Relaxed structures: SiSn

Films of SiSn with (001) faces were cut to different thicknesses. Hydrogen caps every broken bond. The in-plane lattice was held at the bulk's, and all atoms relaxed.

SiSn (Fmmm), relaxed in r2SCAN:
{"group": "Fmmm", "cell": {"a": 4.17, "b": 9.961, "c": 10.977}, "sites": [["Si", "8h", 0, 0.188, 0], ["Sn", "8i", 0, 0, 0.1676]]}

The (001) surface of SiSn (Fmmm), 5.5 Å film, hydrogen-capped, relaxed in r2SCAN:
8
Lattice="5.3989 -0.0031 0 -1.6087 3.8479 0 0 0 18.9686" pbc="T T F"
H -0.301 0.721 6.564
H -1.307 3.127 6.564
Sn -0.804 1.924 7.649
Si 2.871 1.2 9.484
Si 0.919 2.645 9.484
Sn -0.804 1.924 11.32
H -0.301 0.721 12.404
H -1.307 3.127 12.404

The (001) surface of SiSn (Fmmm), 5.5 Å film, hydrogen-capped, relaxed in PBEsol:
8
Lattice="5.379 0.0022 0 -1.599 3.8247 0 0 0 18.9686" pbc="T T F"
H -0.287 0.687 6.573
H -1.312 3.138 6.573
Sn -0.799 1.912 7.651
Si 2.864 1.197 9.484
Si 0.916 2.63 9.484
Sn -0.799 1.912 11.317
H -0.287 0.687 12.395
H -1.312 3.138 12.395

The (001) surface of SiSn (Fmmm), 11.0 Å film, hydrogen-capped, relaxed in r2SCAN:
12
Lattice="5.3989 -0.0031 0 -1.6087 3.8479 0 0 0 24.4451" pbc="T T F"
H -0.299 0.714 6.571
H -1.31 3.134 6.571
Sn -0.804 1.924 7.652
Si 2.868 1.199 9.48
Si 0.922 2.646 9.48
Sn -0.804 1.924 11.324
Sn 0 0 13.121
Si 1.726 0.722 14.966
Si 2.064 3.123 14.966
Sn 0 0 16.793
H -0.506 1.21 17.874
H -1.103 2.638 17.874

The (001) surface of SiSn (Fmmm), 11.0 Å film, hydrogen-capped, relaxed in PBEsol:
12
Lattice="5.379 0.0022 0 -1.599 3.8247 0 0 0 24.4451" pbc="T T F"
H -0.283 0.677 6.589
H -1.316 3.148 6.589
Sn -0.799 1.912 7.661
Si 2.859 1.195 9.484
Si 0.921 2.632 9.484
Sn -0.799 1.912 11.32
Sn 0 0 13.125
Si 1.721 0.719 14.961
Si 2.059 3.107 14.961
Sn 0 0 16.784
H -0.516 1.235 17.856
H -1.083 2.589 17.856

The (001) surface of SiSn (Fmmm), 16.4 Å film, hydrogen-capped, relaxed in r2SCAN:
16
Lattice="5.3989 -0.0031 0 -1.6087 3.8479 0 0 0 29.9217" pbc="T T F"
H -0.298 0.714 6.568
H -1.31 3.134 6.568
Sn -0.804 1.924 7.649
Si 2.868 1.199 9.477
Si 0.922 2.646 9.477
Sn -0.804 1.924 11.323
Sn 0 0 13.124
Si 1.729 0.723 14.961
Si 2.061 3.122 14.961
Sn 0 0 16.798
Sn -0.804 1.924 18.598
Si 2.868 1.199 20.445
Si 0.922 2.646 20.445
Sn -0.804 1.924 22.273
H -0.298 0.714 23.353
H -1.31 3.134 23.353

The (001) surface of SiSn (Fmmm), 16.4 Å film, hydrogen-capped, relaxed in PBEsol:
16
Lattice="5.379 0.0022 0 -1.599 3.8247 0 0 0 29.9217" pbc="T T F"
H -0.283 0.677 6.586
H -1.316 3.148 6.586
Sn -0.799 1.912 7.658
Si 2.86 1.195 9.482
Si 0.92 2.631 9.482
Sn -0.799 1.912 11.321
Sn 0 0 13.132
Si 1.724 0.721 14.961
Si 2.056 3.106 14.961
Sn 0 0 16.789
Sn -0.799 1.912 18.601
Si 2.86 1.195 20.439
Si 0.92 2.631 20.439
Sn -0.799 1.912 22.264
H -0.283 0.677 23.336
H -1.316 3.148 23.336

The (001) surface of SiSn (Fmmm), 21.9 Å film, hydrogen-capped, relaxed in r2SCAN:
20
Lattice="5.3989 -0.0031 0 -1.6087 3.8479 0 0 0 35.3982" pbc="T T F"
H -0.298 0.714 6.565
H -1.31 3.134 6.565
Sn -0.804 1.924 7.646
Si 2.868 1.199 9.474
Si 0.922 2.646 9.474
Sn -0.804 1.924 11.32
Sn 0 0 13.121
Si 1.729 0.723 14.958
Si 2.061 3.122 14.958
Sn 0 0 16.796
Sn -0.804 1.924 18.602
Si 2.866 1.198 20.44
Si 0.925 2.647 20.44
Sn -0.804 1.924 22.277
Sn 0 0 24.078
Si 1.726 0.722 25.924
Si 2.064 3.123 25.924
Sn 0 0 27.752
H -0.506 1.21 28.833
H -1.103 2.638 28.833

The (001) surface of SiSn (Fmmm), 21.9 Å film, hydrogen-capped, relaxed in PBEsol:
20
Lattice="5.379 0.0022 0 -1.599 3.8247 0 0 0 35.3982" pbc="T T F"
H -0.283 0.677 6.578
H -1.316 3.148 6.578
Sn -0.799 1.912 7.651
Si 2.86 1.196 9.476
Si 0.92 2.631 9.476
Sn -0.799 1.912 11.314
Sn 0 0 13.128
Si 1.722 0.72 14.958
Si 2.057 3.107 14.958
Sn 0 0 16.79
Sn -0.799 1.912 18.608
Si 2.857 1.194 20.44
Si 0.923 2.632 20.44
Sn -0.799 1.912 22.27
Sn 0 0 24.084
Si 1.719 0.719 25.922
Si 2.061 3.108 25.922
Sn 0 0 27.748
H -0.517 1.236 28.82
H -1.082 2.589 28.82
